Relaxed structures: V2TiO5

Films of V2TiO5 were cut with (001) or (010) faces. Each has the bulk's composition, and bare surfaces. Indices refer to the conventional cell of the ordered crystal (Cmcm). The in-plane lattice was held at the bulk's, and all atoms relaxed.

The (010) surface of V2TiO5 (Cmcm), 9.6 Å film, spin-polarized, relaxed in HSE06:
32
Lattice="9.8302 0 0 0 3.723 0 0 0 21.7054" pbc="T T F"
O 5.991 1.862 6.422
O 8.754 1.862 6.422
V 0.478 1.862 7.381
V 4.437 1.862 7.381
Ti 7.373 1.862 7.559
O 0.784 0 7.771
O 4.131 0 7.771
O 7.373 0 8.338
O 2.458 1.862 8.375
Ti 2.458 0 9.024
O 5.607 1.862 8.965
O 9.138 1.862 8.965
V 5.51 0 9.478
V 9.235 0 9.478
O 1.166 0 10.347
O 3.749 0 10.347
O 6.081 0 11.358
O 8.664 0 11.358
V 0.595 0 12.227
V 4.32 0 12.227
Ti 7.373 0 12.681
O 0.692 1.862 12.741
O 4.223 1.862 12.741
O 7.373 1.862 13.33
O 2.458 0 13.368
O 5.699 0 13.935
O 9.046 0 13.935
Ti 2.458 1.862 14.147
V 5.393 1.862 14.325
V 9.352 1.862 14.325
O 1.076 1.862 15.284
O 3.839 1.862 15.284

The (010) surface of V2TiO5 (Cmcm), 9.6 Å film, spin-polarized, relaxed in PBEsol:
32
Lattice="9.7472 0 0 0 3.7524 0 0 0 21.7054" pbc="T T F"
O 5.912 1.876 6.551
O 8.709 1.876 6.551
V 0.465 1.876 7.597
V 4.409 1.876 7.597
Ti 7.31 1.876 7.657
O 0.698 0 7.777
O 4.176 0 7.777
O 2.437 1.876 8.219
O 7.31 0 8.467
Ti 2.437 0 8.953
O 5.491 1.876 9.146
O 9.13 1.876 9.146
V 5.531 0 9.56
V 9.09 0 9.56
O 1.167 0 10.352
O 3.706 0 10.352
O 6.041 0 11.353
O 8.58 0 11.353
V 0.657 0 12.145
V 4.217 0 12.145
O 0.617 1.876 12.559
O 4.257 1.876 12.559
Ti 7.31 0 12.752
O 2.437 0 13.238
O 7.31 1.876 13.487
O 5.572 0 13.928
O 9.049 0 13.928
Ti 2.437 1.876 14.048
V 5.338 1.876 14.108
V 9.282 1.876 14.108
O 1.039 1.876 15.155
O 3.835 1.876 15.155

The (010) surface of V2TiO5 (Cmcm), 9.6 Å film, spin-polarized, relaxed in r2SCAN:
32
Lattice="9.7927 0 0 0 3.7242 0 0 0 21.7054" pbc="T T F"
O 5.968 1.862 6.394
O 8.721 1.862 6.394
V 0.477 1.862 7.36
V 4.419 1.862 7.36
Ti 7.345 1.862 7.554
O 0.764 0 7.754
O 4.132 0 7.754
O 7.345 0 8.34
O 2.448 1.862 8.33
Ti 2.448 0 9.002
O 5.556 1.862 8.972
O 9.133 1.862 8.972
V 5.478 0 9.479
V 9.211 0 9.479
O 1.158 0 10.349
O 3.739 0 10.349
O 6.054 0 11.356
O 8.635 0 11.356
V 0.582 0 12.226
V 4.314 0 12.226
Ti 7.345 0 12.704
O 0.66 1.862 12.733
O 4.236 1.862 12.733
O 2.448 0 13.365
O 7.345 1.862 13.376
O 5.66 0 13.952
O 9.029 0 13.952
Ti 2.448 1.862 14.151
V 5.374 1.862 14.345
V 9.315 1.862 14.345
O 1.072 1.862 15.312
O 3.825 1.862 15.312
